Relaxed structures: CaPb3

One point defect at a time was put into CaPb3: Ca vacancy; Ca-on-Pb antisite. The perfect cell has 32 atoms. Its lattice was held, and the atoms relaxed.

CaPb3 (Pm-3m), relaxed in rev-vdW-DF2 (VASP):
{"group": "Pm-3m", "cell": {"a": 4.91}, "sites": [["Ca", "1a", 0, 0, 0], ["Pb", "3c", 0, 0.5, 0.5]]}

CaPb3 (Pm-3m), relaxed in LAK (VASP):
{"group": "Pm-3m", "cell": {"a": 5.072}, "sites": [["Ca", "1a", 0, 0, 0], ["Pb", "3c", 0, 0.5, 0.5]]}

A neutral Ca vacancy in CaPb3 (Pm-3m), 32-atom cell, relaxed in r2SCAN (VASP):
{"group": "Pm-3m", "cell": {"a": 9.846}, "sites": [["Ca", "1b", 0.5, 0.5, 0.5], ["Ca", "3c", 0, 0.5, 0.5], ["Ca", "3d", 0, 0, 0.5], ["Pb", "12i", 0, 0.2435, 0.2435], ["Pb", "12j", 0.2499, 0.2499, 0.5]]}

A neutral Ca vacancy in CaPb3 (Pm-3m), 32-atom cell, relaxed in PBEsol (Quantum ESPRESSO):
{"group": "Pm-3m", "cell": {"a": 9.722}, "sites": [["Ca", "1b", 0.5, 0.5, 0.5], ["Ca", "3c", 0, 0.5, 0.5], ["Ca", "3d", 0, 0, 0.5], ["Pb", "12i", 0, 0.2441, 0.2441], ["Pb", "12j", 0.2497, 0.2497, 0.5]]}

A neutral Ca vacancy in CaPb3 (Pm-3m), 32-atom cell, relaxed in LAK (VASP):
{"group": "Pm-3m", "cell": {"a": 10.143}, "sites": [["Ca", "1b", 0.5, 0.5, 0.5], ["Ca", "3c", 0, 0.5, 0.5], ["Ca", "3d", 0, 0, 0.5], ["Pb", "12i", 0, 0.2449, 0.2449], ["Pb", "12j", 0.2497, 0.2497, 0.5]]}

A neutral Ca-on-Pb antisite in CaPb3 (Pm-3m), 32-atom cell, relaxed in r2SCAN (VASP):
{"group": "P4/mmm", "cell": {"a": 9.846, "c": 9.846}, "sites": [["Ca", "1a", 0, 0, 0], ["Ca", "4j", 0.2624, 0.2624, 0], ["Ca", "4k", 0.2491, 0.2491, 0.5], ["Pb", "1b", 0, 0, 0.5], ["Pb", "1c", 0.5, 0.5, 0], ["Pb", "1d", 0.5, 0.5, 0.5], ["Pb", "2e", 0, 0.5, 0.5], ["Pb", "2f", 0, 0.5, 0], ["Pb", "8s", 0, 0.2474, 0.2452], ["Pb", "8t", 0.2497, 0.5, 0.2532]]}

A neutral Ca-on-Pb antisite in CaPb3 (Pm-3m), 32-atom cell, relaxed in PBEsol (Quantum ESPRESSO):
{"group": "P4/mmm", "cell": {"a": 9.722, "c": 9.722}, "sites": [["Ca", "1a", 0, 0, 0], ["Ca", "4j", 0.2613, 0.2613, 0], ["Ca", "4k", 0.2493, 0.2493, 0.5], ["Pb", "1b", 0, 0, 0.5], ["Pb", "1c", 0.5, 0.5, 0], ["Pb", "1d", 0.5, 0.5, 0.5], ["Pb", "2e", 0, 0.5, 0.5], ["Pb", "2f", 0, 0.5, 0], ["Pb", "8s", 0, 0.2481, 0.2457], ["Pb", "8t", 0.2497, 0.5, 0.253]]}

A neutral Ca-on-Pb antisite in CaPb3 (Pm-3m), 32-atom cell, relaxed in rev-vdW-DF2 (VASP):
{"group": "P4/mmm", "cell": {"a": 9.82, "c": 9.82}, "sites": [["Ca", "1a", 0, 0, 0], ["Ca", "4j", 0.2616, 0.2616, 0], ["Ca", "4k", 0.2489, 0.2489, 0.5], ["Pb", "1b", 0, 0, 0.5], ["Pb", "1c", 0.5, 0.5, 0], ["Pb", "1d", 0.5, 0.5, 0.5], ["Pb", "2e", 0, 0.5, 0.5], ["Pb", "2f", 0, 0.5, 0], ["Pb", "8s", 0, 0.2478, 0.245], ["Pb", "8t", 0.2496, 0.5, 0.2533]]}

A neutral Ca-on-Pb antisite in CaPb3 (Pm-3m), 32-atom cell, relaxed in LAK (VASP):
{"group": "P4/mmm", "cell": {"a": 10.143, "c": 10.143}, "sites": [["Ca", "1a", 0, 0, 0], ["Ca", "4j", 0.2625, 0.2625, 0], ["Ca", "4k", 0.2493, 0.2493, 0.5], ["Pb", "1b", 0, 0, 0.5], ["Pb", "1c", 0.5, 0.5, 0], ["Pb", "1d", 0.5, 0.5, 0.5], ["Pb", "2e", 0, 0.5, 0.5], ["Pb", "2f", 0, 0.5, 0], ["Pb", "8s", 0, 0.2456, 0.2443], ["Pb", "8t", 0.2504, 0.5, 0.2537]]}
